Computed properties of Ni2TaAl (P4/mmm)

This crystal was built from Ti2MoAl (P4/mmm) by replacing Mo by Ta, then replacing Ti by Ni.

Structure relaxed by r2SCAN in the program VASP. Also run on that structure: RPA@r2SCAN (VASP). Relaxed separately: PBEsol (VASP).

Computing times, on virtual CPUs of a shared AMD EPYC server
Method | k-points | One run
r2SCAN (VASP) | 11×11×6 | 3.9 min on 1 CPU
PBEsol (VASP) | 11×11×6 | 45 s on 1 CPU
rSCAN (VASP) | 11×11×6 | 3.6 min on 1 CPU
mBEEF (VASP) | 11×11×6 | 1.8 min on 2 CPUs
RPA@r2SCAN (VASP) | n/a | 67 min on 8 CPUs
One run is the wall time to compute the 4-atom cell from scratch, at fixed geometry with those k-points, plus any analysis of its bands, orbitals and charges, which differs between methods. The RPA's time for a cell covers about twenty starts of its program, on the primitive cell and several k-meshes, which count as one run.

The cell's proportions changed by 25% as it relaxed. The properties listed below are for a state with no moment on Ni. The RPA's numerical error is about 5 meV per atom in a crystal with a clear gap and 15 in one without, or at times three times that, so it doesn't resolve smaller differences. Its formation energies count from magnetic elements whose own energies can be 0.1 to 0.2 eV per atom off. The density of states is a broadened average over interpolated bands, and can be 20% or more from the value at the Fermi level itself.

The crystal is tetragonal (P4/mmm). Its primitive cell in extended XYZ format, in Å:
4
Lattice="2.7957 0 0 0 2.7957 0 0 0 6.5794" pbc="T T T"
Al 1.398 1.398 3.29
Ni 0 0 1.839
Ni 0 0 4.741
Ta 1.398 1.398 0

Formation energy (eV/atom): r2SCAN gives −0.443, PBEsol gives −0.455, RPA@r2SCAN gives −0.388
Volume per atom (Å³): r2SCAN gives 12.86, PBEsol gives 12.75
Bulk modulus (GPa): r2SCAN gives 200, PBEsol gives 199
Density of states at E_F (states/eV per atom): r2SCAN gives 0.65, PBEsol gives 0.66
Shear modulus (GPa): r2SCAN gives 84, PBEsol gives 84
Debye temperature from elasticity (K): r2SCAN gives 402, PBEsol gives 402

It has no band gap in r2SCAN, and the states at the Fermi level are mainly Ni d and Ta d. The force field EAM has no result, as it relaxes the crystal to another structure.

A sample of this composition has been made, with a cell that fits Fm-3m (quoted by Sreenivasa Reddy et al., 2014).

At 0 K, PBEsol finds no imaginary vibration at the zone centre.